Relaxed structures: HgZnSTe

In HgZnSTe, every Zn atom was replaced by Cd or Pb. Each began in the structure of HgZnSTe, and the atoms and the lattice relaxed within its symmetry.

HgZnSTe (R3m), relaxed in WC (GPAW):
{"group": "R3m", "cell": {"a": 4.234, "c": 20.546}, "sites": [["Hg", "3a", 0, 0, 0.494], ["S", "3a", 0, 0, 0.1191], ["Te", "3a", 0, 0, 0.6297], ["Zn", "3a", 0, 0, 0.0071]]}

HgZnSTe (R3m), relaxed in vdW-DF2 (VASP):
{"group": "R3m", "cell": {"a": 4.454, "c": 21.562}, "sites": [["Hg", "3a", 0, 0, 0.4949], ["S", "3a", 0, 0, 0.1177], ["Te", "3a", 0, 0, 0.6302], ["Zn", "3a", 0, 0, 0.0073]]}

HgZnSTe (R3m), relaxed in revTPSS (VASP):
{"group": "R3m", "cell": {"a": 4.257, "c": 20.64}, "sites": [["Hg", "3a", 0, 0, 0.5054], ["S", "3a", 0, 0, 0.8811], ["Te", "3a", 0, 0, 0.3703], ["Zn", "3a", 0, 0, 0.9931]]}

HgZnSTe (R3m), relaxed in B3PW91 (VASP):
{"group": "R3m", "cell": {"a": 4.283, "c": 20.795}, "sites": [["Hg", "3a", 0, 0, 0.4944], ["S", "3a", 0, 0, 0.1192], ["Te", "3a", 0, 0, 0.6292], ["Zn", "3a", 0, 0, 0.0071]]}

HgZnSTe (R3m), relaxed in HSE06 (VASP):
{"group": "R3m", "cell": {"a": 4.274, "c": 20.735}, "sites": [["Hg", "3a", 0, 0, 0.4942], ["S", "3a", 0, 0, 0.1195], ["Te", "3a", 0, 0, 0.6291], ["Zn", "3a", 0, 0, 0.0072]]}

HgZnSTe (R3m), relaxed in optB88-vdW (CP2K):
{"group": "R3m", "cell": {"a": 4.337, "c": 20.988}, "sites": [["Hg", "3a", 0, 0, 0.4937], ["S", "3a", 0, 0, 0.1189], ["Te", "3a", 0, 0, 0.63], ["Zn", "3a", 0, 0, 0.0074]]}

HgCdSTe (R3m), relaxed in vdW-DF2 (VASP):
{"group": "R3m", "cell": {"a": 4.616, "c": 22.452}, "sites": [["Cd", "3a", 0, 0, 0.0079], ["Hg", "3a", 0, 0, 0.4933], ["S", "3a", 0, 0, 0.1242], ["Te", "3a", 0, 0, 0.6245]]}

HgCdSTe (R3m), relaxed in optB88-vdW (CP2K):
{"group": "R3m", "cell": {"a": 4.482, "c": 21.961}, "sites": [["Cd", "3a", 0, 0, 0.9913], ["Hg", "3a", 0, 0, 0.5078], ["S", "3a", 0, 0, 0.8745], ["Te", "3a", 0, 0, 0.3764]]}

HgPbSTe (R3m), unstable to distortion according to a learned potential, relaxed in r2SCAN (VASP):
{"group": "R3m", "cell": {"a": 4.296, "c": 26.293}, "sites": [["Hg", "3a", 0, 0, 0.4929], ["Pb", "3a", 0, 0, 0.0087], ["S", "3a", 0, 0, 0.1382], ["Te", "3a", 0, 0, 0.6102]]}

HgPbSTe (R3m), unstable to distortion according to a learned potential, relaxed in WC (GPAW):
{"group": "R3m", "cell": {"a": 4.267, "c": 25.572}, "sites": [["Hg", "3a", 0, 0, 0.4938], ["Pb", "3a", 0, 0, 0.0102], ["S", "3a", 0, 0, 0.1362], ["Te", "3a", 0, 0, 0.6099]]}

HgPbSTe (R3m), unstable to distortion according to a learned potential, relaxed in vdW-DF2 (VASP):
{"group": "R3m", "cell": {"a": 4.538, "c": 26.285}, "sites": [["Hg", "3a", 0, 0, 0.4923], ["Pb", "3a", 0, 0, 0.0107], ["S", "3a", 0, 0, 0.1348], ["Te", "3a", 0, 0, 0.6122]]}

HgPbSTe (R3m), unstable to distortion according to a learned potential, relaxed in revTPSS (VASP):
{"group": "R3m", "cell": {"a": 4.306, "c": 26.168}, "sites": [["Hg", "3a", 0, 0, 0.5064], ["Pb", "3a", 0, 0, 0.9909], ["S", "3a", 0, 0, 0.8627], ["Te", "3a", 0, 0, 0.3901]]}

HgPbSTe (R3m), unstable to distortion according to a learned potential, relaxed in B3PW91 (VASP):
{"group": "R3m", "cell": {"a": 4.294, "c": 26.945}, "sites": [["Hg", "3a", 0, 0, 0.507], ["Pb", "3a", 0, 0, 0.993], ["S", "3a", 0, 0, 0.8605], ["Te", "3a", 0, 0, 0.3894]]}

HgPbSTe (R3m), unstable to distortion according to a learned potential, relaxed in HSE06 (VASP):
{"group": "R3m", "cell": {"a": 4.277, "c": 26.809}, "sites": [["Hg", "3a", 0, 0, 0.5069], ["Pb", "3a", 0, 0, 0.9928], ["S", "3a", 0, 0, 0.8606], ["Te", "3a", 0, 0, 0.3897]]}

HgPbSTe (R3m), unstable to distortion according to a learned potential, relaxed in optB88-vdW (CP2K):
{"group": "R3m", "cell": {"a": 4.373, "c": 26.135}, "sites": [["Hg", "3a", 0, 0, 0.493], ["Pb", "3a", 0, 0, 0.01], ["S", "3a", 0, 0, 0.1361], ["Te", "3a", 0, 0, 0.6108]]}

HgCdSTe (R3m), held on the lattice of HgZnSTe, relaxed in r2SCAN (VASP):
{"group": "R3m", "cell": {"a": 4.268, "c": 20.695}, "sites": [["Cd", "3a", 0, 0, 0.0088], ["Hg", "3a", 0, 0, 0.4908], ["S", "3a", 0, 0, 0.1274], ["Te", "3a", 0, 0, 0.6231]]}

HgCdSTe (R3m), held on the lattice of HgZnSTe, relaxed in PBEsol (VASP):
{"group": "R3m", "cell": {"a": 4.235, "c": 20.54}, "sites": [["Cd", "3a", 0, 0, 0.009], ["Hg", "3a", 0, 0, 0.4904], ["S", "3a", 0, 0, 0.1276], ["Te", "3a", 0, 0, 0.6229]]}

HgCdSTe (R3m), held on the lattice of HgZnSTe, relaxed in vdW-DF2 (VASP):
{"group": "R3m", "cell": {"a": 4.454, "c": 21.558}, "sites": [["Cd", "3a", 0, 0, 0.0082], ["Hg", "3a", 0, 0, 0.4918], ["S", "3a", 0, 0, 0.126], ["Te", "3a", 0, 0, 0.624]]}

HgCdSTe (R3m), held on the lattice of HgZnSTe, relaxed in revTPSS (VASP):
{"group": "R3m", "cell": {"a": 4.257, "c": 20.639}, "sites": [["Cd", "3a", 0, 0, 0.9912], ["Hg", "3a", 0, 0, 0.5094], ["S", "3a", 0, 0, 0.8723], ["Te", "3a", 0, 0, 0.3771]]}

HgCdSTe (R3m), held on the lattice of HgZnSTe, relaxed in optB88-vdW (CP2K):
{"group": "R3m", "cell": {"a": 4.337, "c": 20.988}, "sites": [["Cd", "3a", 0, 0, 0.991], ["Hg", "3a", 0, 0, 0.5098], ["S", "3a", 0, 0, 0.8724], ["Te", "3a", 0, 0, 0.3768]]}
